Relaxed structures: IrO2

A uniaxial stress strained IrO2 along [110]. Positive strain is tensile. The atoms and the rest of the lattice relaxed, so that the only stress is the imposed one.

IrO2 (P42/mnm), -2% uniaxial strain along [110], relaxed in LDA (VASP):
{"group": "Cmmm", "cell": {"a": 6.174, "b": 6.3, "c": 3.174}, "sites": [["Ir", "2a", 0, 0, 0], ["Ir", "2c", 0, 0.5, 0.5], ["O", "4g", 0.1892, 0.5, 0], ["O", "4j", 0, 0.19, 0.5]]}

IrO2 (P42/mnm), -2% uniaxial strain along [110], relaxed in mBEEF (VASP):
{"group": "Cmmm", "cell": {"a": 6.216, "b": 6.35, "c": 3.164}, "sites": [["Ir", "2a", 0, 0, 0], ["Ir", "2c", 0, 0.5, 0.5], ["O", "4g", 0.1904, 0.5, 0], ["O", "4j", 0, 0.191, 0.5]]}

IrO2 (P42/mnm), -1% uniaxial strain along [110], relaxed in LDA (VASP):
{"group": "Cmmm", "cell": {"a": 6.237, "b": 6.3, "c": 3.163}, "sites": [["Ir", "2a", 0, 0, 0], ["Ir", "2c", 0, 0.5, 0.5], ["O", "4g", 0.19, 0.5, 0], ["O", "4j", 0, 0.1905, 0.5]]}

IrO2 (P42/mnm), -1% uniaxial strain along [110], relaxed in mBEEF (VASP):
{"group": "Cmmm", "cell": {"a": 6.28, "b": 6.347, "c": 3.155}, "sites": [["Ir", "2a", 0, 0, 0], ["Ir", "2c", 0, 0.5, 0.5], ["O", "4g", 0.1911, 0.5, 0], ["O", "4j", 0, 0.1914, 0.5]]}

IrO2 (P42/mnm), +1% uniaxial strain along [110], relaxed in r2SCAN (our DFT code):
{"group": "Cmmm", "cell": {"a": 6.344, "b": 6.409, "c": 3.152}, "sites": [["Ir", "2a", 0, 0, 0], ["Ir", "2c", 0, 0.5, 0.5], ["O", "4h", 0.1918, 0, 0.5], ["O", "4i", 0, 0.308, 0]]}

IrO2 (P42/mnm), +1% uniaxial strain along [110], relaxed in PBEsol (our DFT code):
{"group": "Cmmm", "cell": {"a": 6.323, "b": 6.387, "c": 3.144}, "sites": [["Ir", "2a", 0, 0, 0], ["Ir", "2c", 0, 0.5, 0.5], ["O", "4h", 0.1915, 0, 0.5], ["O", "4i", 0, 0.3081, 0]]}

IrO2 (P42/mnm), +1% uniaxial strain along [110], relaxed in LDA (VASP):
{"group": "Cmmm", "cell": {"a": 6.3, "b": 6.363, "c": 3.142}, "sites": [["Ir", "2a", 0, 0, 0], ["Ir", "2c", 0, 0.5, 0.5], ["O", "4h", 0.1913, 0, 0.5], ["O", "4i", 0, 0.3084, 0]]}

IrO2 (P42/mnm), +1% uniaxial strain along [110], relaxed in mBEEF (VASP):
{"group": "Cmmm", "cell": {"a": 6.341, "b": 6.407, "c": 3.136}, "sites": [["Ir", "2a", 0, 0, 0], ["Ir", "2c", 0, 0.5, 0.5], ["O", "4h", 0.1921, 0, 0.5], ["O", "4i", 0, 0.3077, 0]]}

IrO2 (P42/mnm), +2% uniaxial strain along [110], relaxed in r2SCAN (our DFT code):
{"group": "Cmmm", "cell": {"a": 6.342, "b": 6.473, "c": 3.143}, "sites": [["Ir", "2a", 0, 0, 0], ["Ir", "2c", 0, 0.5, 0.5], ["O", "4h", 0.1922, 0, 0.5], ["O", "4i", 0, 0.3074, 0]]}

IrO2 (P42/mnm), +2% uniaxial strain along [110], relaxed in PBEsol (our DFT code):
{"group": "Cmmm", "cell": {"a": 6.322, "b": 6.45, "c": 3.134}, "sites": [["Ir", "2a", 0, 0, 0], ["Ir", "2c", 0, 0.5, 0.5], ["O", "4h", 0.192, 0, 0.5], ["O", "4i", 0, 0.3075, 0]]}

IrO2 (P42/mnm), +2% uniaxial strain along [110], relaxed in LDA (VASP):
{"group": "Cmmm", "cell": {"a": 6.3, "b": 6.426, "c": 3.132}, "sites": [["Ir", "2a", 0, 0, 0], ["Ir", "2c", 0, 0.5, 0.5], ["O", "4h", 0.1917, 0, 0.5], ["O", "4i", 0, 0.3077, 0]]}

IrO2 (P42/mnm), +2% uniaxial strain along [110], relaxed in mBEEF (VASP):
{"group": "Cmmm", "cell": {"a": 6.339, "b": 6.47, "c": 3.128}, "sites": [["Ir", "2a", 0, 0, 0], ["Ir", "2c", 0, 0.5, 0.5], ["O", "4h", 0.1925, 0, 0.5], ["O", "4i", 0, 0.3072, 0]]}

IrO2 (P42/mnm), +2% uniaxial strain along [110], other dimensions held, relaxed in r2SCAN (our DFT code):
{"group": "Cmmm", "cell": {"a": 6.346, "b": 6.473, "c": 3.162}, "sites": [["Ir", "2a", 0, 0, 0], ["Ir", "2c", 0, 0.5, 0.5], ["O", "4h", 0.1917, 0, 0.5], ["O", "4i", 0, 0.3079, 0]]}

IrO2 (P42/mnm), +2% uniaxial strain along [110], other dimensions held, relaxed in PBEsol (our DFT code):
{"group": "Cmmm", "cell": {"a": 6.324, "b": 6.45, "c": 3.154}, "sites": [["Ir", "2a", 0, 0, 0], ["Ir", "2c", 0, 0.5, 0.5], ["O", "4h", 0.1914, 0, 0.5], ["O", "4i", 0, 0.3081, 0]]}

IrO2 (P42/mnm), +2% uniaxial strain along [110], other dimensions held, relaxed in LDA (VASP):
{"group": "Cmmm", "cell": {"a": 6.3, "b": 6.426, "c": 3.153}, "sites": [["Ir", "2a", 0, 0, 0], ["Ir", "2c", 0, 0.5, 0.5], ["O", "4h", 0.1911, 0, 0.5], ["O", "4i", 0, 0.3082, 0]]}

IrO2 (P42/mnm), +2% uniaxial strain along [110], other dimensions held, relaxed in mBEEF (VASP):
{"group": "Cmmm", "cell": {"a": 6.343, "b": 6.47, "c": 3.146}, "sites": [["Ir", "2a", 0, 0, 0], ["Ir", "2c", 0, 0.5, 0.5], ["O", "4h", 0.1921, 0, 0.5], ["O", "4i", 0, 0.3076, 0]]}
